Crystal record: CaZrAl8 (C2/m)

This crystal was modelled from BaZrAl8 (C2/m; itself made from EuAl4 by substitution) by replacing Ba by Ca.

Method
Structure relaxed by r2SCAN in the program VASP. Relaxed separately: PBEsol (VASP) and the machine-learned potential PET-OMat-S.

Computing times, on virtual CPUs of a shared Intel Xeon server
Method | k-points | One run
r2SCAN (VASP) | 8×8×5 | not given
r2SCAN (GPAW) | 8×8×5 | 9.5 min on 8 CPUs
PBEsol (VASP) | 8×8×5 | not given
PET-OMat-S | n/a | under 1 s on 1 CPU
One run is the wall time to compute the 10-atom cell from scratch, at fixed geometry with those k-points, plus any analysis of its bands, orbitals and charges, which differs between methods.

The cell's proportions changed by 31% as it relaxed. The density of states is a broadened average over interpolated bands, and can be 20% or more from the value at the Fermi level itself.

Structure
data_CaZrAl8
_symmetry_space_group_name_H-M 'C2/m'
_symmetry_Int_Tables_number 12
_cell_length_a 12.915
_cell_length_b 4.512
_cell_length_c 7.068
_cell_angle_alpha 90
_cell_angle_beta 109.65
_cell_angle_gamma 90
loop_
_atom_site_label
_atom_site_fract_x
_atom_site_fract_y
_atom_site_fract_z
Al1 0.2501 0 0.3217
Al2 0.7997 0 0.1056
Al3 0.6303 0 0.2697
Al4 0.4107 0 0.154
Zr1 0 0 0
Ca1 0 0 0.5

Properties
Formation energy (eV/atom): r2SCAN gives −0.149, PBEsol gives −0.133, PET-OMat-S gives −0.149
Volume per atom (Å³): r2SCAN gives 19.39, PBEsol gives 18.95, PET-OMat-S gives 19.28
Bulk modulus (GPa): PET-OMat-S gives 65
Density of states at E_F (states/eV per atom): r2SCAN gives 0.42, PBEsol gives 0.49

It has no band gap in r2SCAN, and the states at the Fermi level are mainly Zr d and Al p.

Stability
At 0 K, PET-OMat-S finds a vibration that is very soft or unstable.